Relaxed structures: YSc2In2N5

In YSc2In2N5, one Y atom in 4 was replaced by Ti or Zr. All runs used one cell of 40 atoms, in which the atoms and the lattice relaxed.

Ti substituting for Y in YSc2In2N5 (R3m), 1 in 4, relaxed in PBE:
{"group": "R3m", "cell": {"a": 6.6, "c": 39.763}, "sites": [["In", "3a", 0, 0, 0.0998], ["In", "3a", 0, 0, 0.3021], ["In", "9b", 0.1672, 0.3345, 0.4328], ["In", "9b", 0.1689, 0.3378, 0.6342], ["N", "3a", 0, 0, 0.0034], ["N", "3a", 0, 0, 0.1971], ["N", "3a", 0, 0, 0.3987], ["N", "3a", 0, 0, 0.6015], ["N", "3a", 0, 0, 0.8001], ["N", "9b", 0.0018, 0.5009, 0.0027], ["N", "9b", 0.016, 0.508, 0.5997], ["N", "9b", 0.1669, 0.3338, 0.7317], ["N", "9b", 0.1684, 0.3369, 0.135], ["N", "9b", 0.1793, 0.3587, 0.5325], ["Sc", "3a", 0, 0, 0.4977], ["Sc", "3a", 0, 0, 0.6997], ["Sc", "9b", 0.0002, 0.5001, 0.4988], ["Sc", "9b", 0.0011, 0.5005, 0.7006], ["Ti", "3a", 0, 0, 0.8939], ["Y", "9b", 0.0019, 0.5009, 0.9006]]}

Zr substituting for Y in YSc2In2N5 (R3m), 1 in 4, relaxed in PBE:
{"group": "R3m", "cell": {"a": 6.623, "c": 39.841}, "sites": [["In", "3a", 0, 0, 0.6979], ["In", "3a", 0, 0, 0.9004], ["In", "9b", 0.0006, 0.5003, 0.9005], ["In", "9b", 0.001, 0.5005, 0.6984], ["N", "3a", 0, 0, 0.1999], ["N", "3a", 0, 0, 0.3982], ["N", "3a", 0, 0, 0.6016], ["N", "3a", 0, 0, 0.8031], ["N", "3a", 0, 0, 0.9969], ["N", "9b", 0.0002, 0.5001, 0.6019], ["N", "9b", 0.0021, 0.501, 0.199], ["N", "9b", 0.0136, 0.5068, 0.8016], ["N", "9b", 0.1676, 0.3352, 0.3305], ["N", "9b", 0.1726, 0.3453, 0.7332], ["Sc", "3a", 0, 0, 0.2996], ["Sc", "3a", 0, 0, 0.502], ["Sc", "9b", 0.0009, 0.5004, 0.5016], ["Sc", "9b", 0.1669, 0.3337, 0.6326], ["Y", "9b", 0.167, 0.3341, 0.4334], ["Zr", "3a", 0, 0, 0.1027]]}
